Relaxed structures: NaCrSe2

In NaCrSe2, every Se atom was replaced by S or Te. Each began in the structure of NaCrSe2, and the atoms and the lattice relaxed within its symmetry.

NaCrS2 (R-3m), spin-polarized, relaxed in PBE (VASP):
{"group": "R-3m", "cell": {"a": 3.588, "c": 19.45}, "sites": [["Cr", "3b", 0, 0, 0.5], ["Na", "3a", 0, 0, 0], ["S", "6c", 0, 0, 0.2325]]}

NaCrS2 (R-3m), held on the lattice of NaCrSe2, spin-polarized, relaxed in PBE (VASP):
{"group": "R-3m", "cell": {"a": 3.778, "c": 20.482}, "sites": [["Cr", "3b", 0, 0, 0.5], ["Na", "3a", 0, 0, 0], ["S", "6c", 0, 0, 0.228]]}
